Crystal record: CdZnV2O7 (C2)

The starting structure is that of Cd2V2O7 (C2/m), with 1/2 of the Cd replaced by Zn in one ordered arrangement.

The geometry is from PBE (our DFT code, 420 eV cutoff) under symmetry constraints. Single-point runs followed with the hybrid PBE0 (our DFT code) and rVV10+U (VASP; U = 3.25 eV on V d, U = 5 eV on Zn d). Values from the machine-learned potential PET-OMat-S follow a separate relaxation.

Computing times, on virtual CPUs of a shared Intel Xeon (Granite Rapids) server
Method | k-points | One run
PBE (our DFT code) | 5×5×5 | 1.9 min on 1 CPU
rVV10+U (VASP) | 5×5×5 | not given
r2SCAN (VASP) | 5×5×5 | not given
PBE0 (our DFT code) | 3×3×3 | 3.2 min on 2 CPUs
PET-OMat-S | n/a | under 1 s on 1 CPU
One run is the wall time to compute the 11-atom cell from scratch, at fixed geometry with those k-points, plus any analysis of its bands, orbitals and charges, which differs between methods.

The PBE0 k-mesh misses a band edge, which was reached by a step of 0.23 eV along the PBE bands. In PBE, the conduction edge lies off the points of symmetry and was only roughly located, which at times puts the electron mass 10% or more off.

Band gap (eV): PBE gives 2.46, PBE0 gives 4.71, rVV10+U gives 2.75
Formation energy (eV/atom): PBE gives −1.989
Volume per atom (Å³): PBE gives 13.55, PET-OMat-S gives 13.75
Harmonic-mean electron mass (m_e): PBE gives 1.843

In PBE the gap is indirect; the valence edge is mainly O p; the conduction edge is mainly V d.

At 0 K, PBE finds it unstable against strain.

The crystal is monoclinic (C2). Its primitive cell in extended XYZ format, in Å:
11
Lattice="3.5146 -4.3924 -0.0457 3.5146 4.3924 -0.0457 -1.1925 0 4.8429" pbc="T T T"
O 4.873 -1.328 1.413
O 0.964 -1.328 3.338
O 0.494 1.434 3.538
O 5.343 1.434 1.214
O 3.515 3.979 -0.046
O 3.302 0.035 3.741
O 2.534 0.035 1.011
V 0.473 -0.035 4.367
V 5.364 -0.035 0.384
Zn 2.918 -1.575 2.376
Cd 2.918 1.777 2.376

V has 4 O at 1.69 to 1.77 Å; Zn has 6 O at 2.09 to 2.19 Å; Cd has 6 O at 2.22 to 2.71 Å.